Relaxed structures: Pt4S4Se3Te

In Pt4S4Se3Te, one S atom in 8 (site 3 of 4) was replaced by Cl, Sb or Bi. All runs used one cell of 24 atoms, in which the atoms and the lattice relaxed.

Pt4S4Se3Te (Pm), relaxed in r2SCAN+D3(BJ):
{"group": "Pm", "cell": {"a": 6.378, "b": 3.683, "c": 10.229, "beta": 90.04}, "sites": [["Pt", "1a", 0.6666, 0, 0.4993], ["Pt", "1a", 0.6703, 0, 0.0115], ["Pt", "1b", 0.1637, 0.5, 0.0109], ["Pt", "1b", 0.1663, 0.5, 0.4986], ["S", "1a", 0.332, 0, 0.6138], ["S", "1a", 0.3348, 0, 0.1237], ["S", "1b", 0.8325, 0.5, 0.1342], ["S", "1b", 0.8344, 0.5, 0.6148], ["Se", "1a", 0.9991, 0, 0.3716], ["Se", "1a", 0.9991, 0, 0.8847], ["Se", "1b", 0.5003, 0.5, 0.3719], ["Te", "1b", 0.5009, 0.5, 0.865]]}

Pt4S4Se3Te (Pm), relaxed in rVV10:
{"group": "Pm", "cell": {"a": 6.526, "b": 3.769, "c": 10.156, "beta": 90.03}, "sites": [["Pt", "1a", 0.6668, 0, 0.5002], ["Pt", "1a", 0.6702, 0, 0.0111], ["Pt", "1b", 0.1636, 0.5, 0.0102], ["Pt", "1b", 0.1663, 0.5, 0.4996], ["S", "1a", 0.3321, 0, 0.6175], ["S", "1a", 0.3346, 0, 0.126], ["S", "1b", 0.8325, 0.5, 0.1366], ["S", "1b", 0.8345, 0.5, 0.6185], ["Se", "1a", 0.9988, 0, 0.8807], ["Se", "1a", 0.9991, 0, 0.3691], ["Se", "1b", 0.5005, 0.5, 0.3693], ["Te", "1b", 0.5009, 0.5, 0.8612]]}

Pt4S4Se3Te (Pm), relaxed in HSE06+D3(BJ) (doubtful: it relaxed to a cell whose proportions differ from the given one's by over 8%):
{"group": "Pm", "cell": {"a": 6.348, "b": 3.667, "c": 9.402, "beta": 90.05}, "sites": [["Pt", "1a", 0.6669, 0, 0.4986], ["Pt", "1a", 0.6707, 0, 0.9889], ["Pt", "1b", 0.1629, 0.5, 0.9904], ["Pt", "1b", 0.1664, 0.5, 0.4995], ["S", "1a", 0.3314, 0, 0.3773], ["S", "1a", 0.334, 0, 0.8705], ["S", "1b", 0.8323, 0.5, 0.8589], ["S", "1b", 0.8347, 0.5, 0.3761], ["Se", "1a", 0.9991, 0, 0.1253], ["Se", "1a", 0.9995, 0, 0.6351], ["Se", "1b", 0.5009, 0.5, 0.6349], ["Te", "1b", 0.5012, 0.5, 0.1446]]}

Cl substituting for S (site 3 of 4) in Pt4S4Se3Te (Pm), 1 in 8, relaxed in r2SCAN+D3(BJ):
24
Lattice="-6.3713 3.6841 -0.0056 6.3713 3.6841 0.0056 -0.0079 -3.6841 -10.4125" pbc="T T T"
Pt -1.003 -1.903 -10.382
Pt -4.371 0 -10.38
Pt -1.003 1.903 -10.382
Pt 2.104 0 -10.323
S 4.257 0 -9.183
S 1.051 -1.856 -9.082
S 1.051 1.856 -9.082
Cl -2.135 0 -9.035
Se 0.011 0 -6.48
Se -3.206 1.847 -6.472
Se 3.165 1.837 -6.467
Se 0.009 3.684 -6.482
Pt 2.116 0 -5.152
Pt -1.066 1.844 -5.186
Pt 5.305 1.84 -5.18
Pt 2.115 3.684 -5.152
S -2.11 0 -3.999
S -5.334 1.846 -3.985
S 1.037 1.838 -3.979
S -2.112 3.684 -4.001
Te -3.189 1.845 -1.43
Te 3.182 1.839 -1.425
Se -0.004 0 -1.308
Se 0.016 3.684 -1.227

Cl substituting for S (site 3 of 4) in Pt4S4Se3Te (Pm), 1 in 8, relaxed in rVV10:
24
Lattice="-6.5252 3.7755 -0.0074 6.5252 3.7755 0.0074 -0.0113 -3.7755 -10.266" pbc="T T T"
Pt -1.029 -1.95 -10.232
Pt -4.475 0 -10.228
Pt 2.152 0 -10.169
Pt -1.029 1.95 -10.232
S 4.36 0 -9.012
S 1.073 -1.904 -8.914
S 1.073 1.904 -8.914
Cl -2.192 0 -8.843
Se 0.012 0 -6.433
Se -3.288 1.897 -6.427
Se 3.238 1.878 -6.419
Se 0.005 3.775 -6.438
Pt 2.164 0 -5.082
Pt -1.094 1.89 -5.119
Pt 5.431 1.885 -5.111
Pt 2.163 3.775 -5.087
S -2.164 0 -3.914
S -5.467 1.892 -3.898
S 1.058 1.883 -3.891
S -2.165 3.775 -3.915
Te -3.264 1.891 -1.438
Te 3.261 1.884 -1.431
Se 0.002 0 -1.334
Se 0.017 3.775 -1.241

Cl substituting for S (site 3 of 4) in Pt4S4Se3Te (Pm), 1 in 8, relaxed in HSE06+D3(BJ):
24
Lattice="-6.344 3.6692 -0.0044 6.344 3.6692 0.0044 -0.0068 -3.6692 -9.6027" pbc="T T T"
Pt -0.998 -1.891 -9.572
Pt -4.342 0 -9.562
Pt -0.998 1.891 -9.572
Pt 2.091 0 -9.514
S 4.24 0 -8.403
S 1.049 -1.847 -8.301
Cl -2.124 0 -8.293
S 1.049 1.847 -8.301
Se 0.006 3.669 -6.052
Se 0.015 0 -6.043
Se -3.194 1.844 -6.037
Se 3.15 1.825 -6.033
Pt -1.061 1.838 -4.777
Pt 5.283 1.831 -4.772
Pt 2.108 0 -4.74
Pt 2.104 3.669 -4.749
S -2.101 0 -3.617
S -5.312 1.836 -3.601
S 1.032 1.833 -3.596
S -2.099 3.669 -3.617
Te -3.177 1.835 -1.396
Te 3.167 1.834 -1.391
Se 0 0 -1.287
Se 0.016 3.669 -1.211

Sb substituting for S (site 3 of 4) in Pt4S4Se3Te (Pm), 1 in 8, relaxed in r2SCAN+D3(BJ):
24
Lattice="-6.438 3.7234 0.0036 6.438 3.7234 -0.0036 0.0053 -3.7234 -10.0201" pbc="T T T"
Pt -1.01 -1.918 -9.935
Pt -4.384 0 -9.923
Pt 2.13 0 -9.896
Pt -1.01 1.918 -9.935
S 4.327 0 -8.809
S 1.071 -1.885 -8.698
S 1.071 1.885 -8.698
Sb -2.146 0 -8.532
Se -0.009 0 -6.29
Se -3.213 1.854 -6.293
Se 3.225 1.869 -6.297
Se 0.001 3.723 -6.301
Pt 2.149 0 -5
Pt -1.068 1.865 -5.011
Pt 5.37 1.859 -5.015
Pt 2.146 3.723 -5.019
S 1.069 1.875 -3.85
S -2.126 3.723 -3.854
S -2.141 0 -3.844
S -5.369 1.848 -3.846
Se -0.001 0 -1.458
Te 3.22 1.845 -1.323
Te -3.218 1.878 -1.32
Se -0.01 3.723 -1.134

Sb substituting for S (site 3 of 4) in Pt4S4Se3Te (Pm), 1 in 8, relaxed in rVV10:
24
Lattice="-6.5747 3.8035 0.0003 6.5747 3.8035 -0.0003 0.0002 -3.8035 -10.1536" pbc="T T T"
Pt -1.035 -1.959 -10.095
Pt -4.482 0 -10.083
Pt -1.035 1.959 -10.095
Pt 2.172 0 -10.044
S 4.42 0 -8.934
S 1.086 -1.93 -8.826
S 1.086 1.93 -8.826
Sb -2.196 0 -8.656
Se -0.007 0 -6.361
Se -3.287 1.898 -6.365
Se 3.287 1.906 -6.365
Se 0 3.804 -6.379
Pt -1.093 1.906 -5.056
Pt 5.482 1.897 -5.056
Pt 2.186 3.804 -5.058
Pt 2.191 0 -5.041
S -2.188 0 -3.864
S -5.49 1.889 -3.865
S 1.085 1.914 -3.866
S -2.173 3.804 -3.875
Se -0.001 0 -1.519
Te -3.287 1.916 -1.369
Te 3.288 1.888 -1.369
Se -0.006 3.804 -1.185

Sb substituting for S (site 3 of 4) in Pt4S4Se3Te (Pm), 1 in 8, relaxed in HSE06+D3(BJ):
24
Lattice="-6.3888 3.6963 -0.002 6.3888 3.6963 0.002 -0.0031 -3.6963 -9.4382" pbc="T T T"
Pt -1.002 -1.909 -9.394
Pt -4.367 0 -9.378
Pt -1.002 1.909 -9.394
Pt 2.104 0 -9.329
S 4.285 0 -8.264
S 1.055 -1.869 -8.154
S 1.055 1.869 -8.154
Sb -2.135 0 -8.028
Se -3.196 1.845 -5.955
Se 3.193 1.852 -5.953
Se -0.003 3.696 -5.968
Se -0.01 0 -5.949
Pt 2.126 0 -4.673
Pt 5.324 1.843 -4.69
Pt -1.065 1.853 -4.692
Pt 2.122 3.696 -4.699
S -2.131 0 -3.551
S -5.336 1.832 -3.555
S 1.053 1.864 -3.553
S -2.114 3.696 -3.558
Se 0.002 0 -1.449
Te 3.194 1.837 -1.321
Te -3.194 1.859 -1.323
Se -0.002 3.696 -1.151

Bi substituting for S (site 3 of 4) in Pt4S4Se3Te (Pm), 1 in 8, relaxed in r2SCAN+D3(BJ):
24
Lattice="-6.4413 3.7283 0.0043 6.4413 3.7283 -0.0043 0.0063 -3.7283 -10.1346" pbc="T T T"
Pt -0.999 -1.936 -10.124
Pt -4.412 0 -10.112
Pt 2.132 0 -10.061
Pt -0.999 1.936 -10.124
S 4.341 0 -8.985
S 1.068 -1.896 -8.87
S 1.068 1.896 -8.87
Bi -2.146 0 -8.592
Se 0.005 0 -6.29
Se -3.22 1.868 -6.294
Se 3.222 1.86 -6.298
Se 0.003 3.728 -6.316
Pt 2.153 0 -4.997
Pt -1.066 1.869 -5.018
Pt 5.375 1.859 -5.022
Pt 2.147 3.728 -5.025
S -2.137 0 -3.85
S 1.07 1.878 -3.852
S -2.122 3.728 -3.858
S -5.372 1.851 -3.848
Se -0.009 0 -1.574
Te 3.22 1.847 -1.366
Te -3.222 1.881 -1.362
Se -0.011 3.728 -1.18

Bi substituting for S (site 3 of 4) in Pt4S4Se3Te (Pm), 1 in 8, relaxed in rVV10:
24
Lattice="-6.5776 3.8067 0.0046 6.5776 3.8067 -0.0046 0.0068 -3.8067 -10.2712" pbc="T T T"
Pt -1.019 -1.977 -10.266
Pt -4.505 0 -10.252
Pt -1.019 1.977 -10.266
Pt 2.179 0 -10.197
S 4.438 0 -9.097
S 1.088 -1.938 -8.984
S 1.088 1.938 -8.984
Bi -2.191 0 -8.695
Se 0.007 0 -6.381
Se -3.289 1.908 -6.383
Se 3.288 1.898 -6.388
Se 0.004 3.807 -6.413
Pt 2.199 0 -5.059
Pt -1.088 1.911 -5.081
Pt 5.49 1.896 -5.086
Pt 2.19 3.807 -5.084
S -2.18 0 -3.887
S -5.488 1.891 -3.884
S 1.09 1.916 -3.889
S -2.165 3.807 -3.896
Se -0.01 0 -1.618
Te -3.291 1.92 -1.394
Te 3.287 1.887 -1.399
Se -0.009 3.807 -1.214

Bi substituting for S (site 3 of 4) in Pt4S4Se3Te (Pm), 1 in 8, relaxed in HSE06+D3(BJ):
24
Lattice="-6.3915 3.7002 0.0004 6.3915 3.7002 -0.0004 0.0006 -3.7002 -9.5594" pbc="T T T"
Pt -4.392 0 -9.55
Pt 2.107 0 -9.479
S 4.3 0 -8.426
S 1.055 -1.878 -8.312
S 1.055 1.878 -8.312
Bi -2.134 0 -8.09
Se 0.011 0 -5.968
Se 3.189 1.836 -5.975
Se -3.203 1.864 -5.975
Se -0.001 3.7 -6.009
Pt 2.132 0 -4.688
Pt 5.331 1.843 -4.724
Pt -1.06 1.858 -4.723
Pt 2.125 3.7 -4.732
S -2.126 0 -3.582
S -5.336 1.831 -3.577
S 1.056 1.869 -3.577
S -2.105 3.7 -3.581
Se -0.007 0 -1.543
Te 3.193 1.839 -1.348
Te -3.199 1.861 -1.348
Se -0.003 3.7 -1.179
Pt -0.99 1.773 -0.007
Pt -0.99 5.627 -0.007
